Rh3PtAl4 (P4/mmm)

Rh3PtAl4 was built from Rh3NiAl4 (P4/mmm) by replacing Ni by Pt.

How was it computed?
r2SCAN: meta-GGA DFT (our DFT code), gave the structure
HSE06: hybrid DFT (our DFT code), relaxed for itself
PBEsol: plane-wave DFT (our DFT code), relaxed for itself
MACE-MPA-0: machine-learned potential, relaxed for itself

Computing times, on virtual CPUs of a shared AMD EPYC server
Method | k-points | One run
r2SCAN (our DFT code) | 13×13×3 | 35 s on 1 CPU
PBEsol (our DFT code) | 13×13×3 | 22 s on 1 CPU
LAK (VASP) | 13×13×3 | not given
HSE06 (our DFT code) | 11×11×3 | 41 s on 4 CPUs
MACE-MPA-0 | n/a | under 1 s on 1 CPU
PBEsol+DMFT (w2dynamics) | 14×14×4 | not given
One run is the wall time to compute the 8-atom cell from scratch, at fixed geometry with those k-points, plus any analysis of its bands, orbitals and charges, which differs between methods. DMFT's k-points and times are for primitive cells, which can have fewer atoms, and one run covers its bands and all the iterations of its loop.

HSE06 tends to make a metal's bands too wide and its moments too large, so a GGA is often nearer to measurement. The density of states is a broadened average over interpolated bands, and can be 20% or more from the value at the Fermi level itself.

Where are the atoms?
The crystal is tetragonal (P4/mmm). Its primitive cell in extended XYZ format, in Å:
8
Lattice="3.0328 0 0 0 3.0328 0 0 0 11.7523" pbc="T T T"
Al 1.516 1.516 1.516
Al 1.516 1.516 10.236
Al 1.516 1.516 4.412
Al 1.516 1.516 7.341
Pt 0 0 0
Rh 0 0 5.876
Rh 0 0 2.934
Rh 0 0 8.818

What is known of its stability?
At 0 K, PBEsol finds it unstable against strain, though HSE06 finds no imaginary vibration at the zone centre.

What does the calculation predict?
Property | r2SCAN | HSE06 | PBEsol | MACE-MPA-0
Formation energy (eV/atom) | −1.108 | −1.275 | −1.039 | −1.051
Volume per atom (Å³) | 13.51 | 13.42 | 13.43 | 13.78
Density of states at E_F (states/eV per atom) | 0.40 | 0.26 | 0.42 | n/a
Highest phonon at Γ (cm⁻¹) | n/a | 387 | 379 | 349

It has no band gap in r2SCAN. It has none in HSE06 either. Dynamical mean-field theory (PBEsol+DMFT in w2dynamics; U = 4.5 eV and J = 0.67 eV on Rh d) describes the paramagnet at 600 K. Such results depend on U and J. The paramagnet is a Fermi liquid. It has a mass enhancement of 1.1 and no large unscreened d moment.